Monoclinic HfZrSTeSe2 from first principles

HfZrSTeSe2 was built from HfZrSTe3 (Pm; itself made from HfTe2 by substitution) by replacing 66.7% of the Te by Se in an ordered pattern.

Method
The geometry is from r2SCAN+D3(BJ) (VASP, 450 eV cutoff) under symmetry constraints. Single-point runs followed with the hybrid HSE06+D3(BJ) (VASP) and the hybrid HSE03 (VASP). Values from rev-vdW-DF2 (VASP) follow a separate relaxation.

Computing times, on virtual CPUs of a shared Intel Xeon server
Method | k-points | One run
r2SCAN+D3(BJ) (VASP) | 6×9×6 | not given
r2SCAN+D3(BJ) (GPAW) | 6×9×6 | 3.4 min on 8 CPUs
rev-vdW-DF2 (VASP) | 6×9×6 | not given
r2SCAN+rVV10 (VASP) | 6×9×6 | not given
SCAN+rVV10 (VASP) | 6×9×6 | not given
HSE06+D3(BJ) (VASP) | 6×8×6 | not given
HSE03 (VASP) | 3×5×3 | not given
One run is the wall time to compute the 6-atom cell from scratch, at fixed geometry with those k-points, plus any analysis of its bands, orbitals and charges, which differs between methods. HSE06+D3(BJ) (VASP) takes its exact exchange from every second k-point along each axis.

Spin-orbit coupling is left out of the properties listed below, though the crystal holds Te. The formation energy's elemental references include the S8 molecule. HSE03 is the screened hybrid HSE with about the range that was first printed for it, which is shorter than HSE06's. The density of states is a broadened average over interpolated bands, and can be 20% or more from the value at the Fermi level itself.

Structure
{"space_group": "Pm (No. 6)", "abc_angstrom": [6.356, 3.786, 6.562], "angles": [90, 91.05, 90], "sites": [["S", "1b", 0.77, 0.5, 0.167], ["Zr", "1a", 0.9795, 0, 0.0054], ["Te", "1b", 0.2757, 0.5, 0.8374], ["Se", "1a", 0.7501, 0, 0.6587], ["Se", "1a", 0.2356, 0, 0.3407], ["Hf", "1b", 0.989, 0.5, 0.4908]]}

Properties
Band gap (eV): r2SCAN+D3(BJ) gives 0.21, HSE06+D3(BJ) gives 0.53, rev-vdW-DF2 gives 0.00, HSE03 gives 0.34
Formation energy (eV/atom): r2SCAN+D3(BJ) gives −1.503, rev-vdW-DF2 gives −1.316
Volume per atom (Å³): r2SCAN+D3(BJ) gives 26.31, rev-vdW-DF2 gives 25.87
Density of states at E_F (states/eV per atom): rev-vdW-DF2 gives 0.14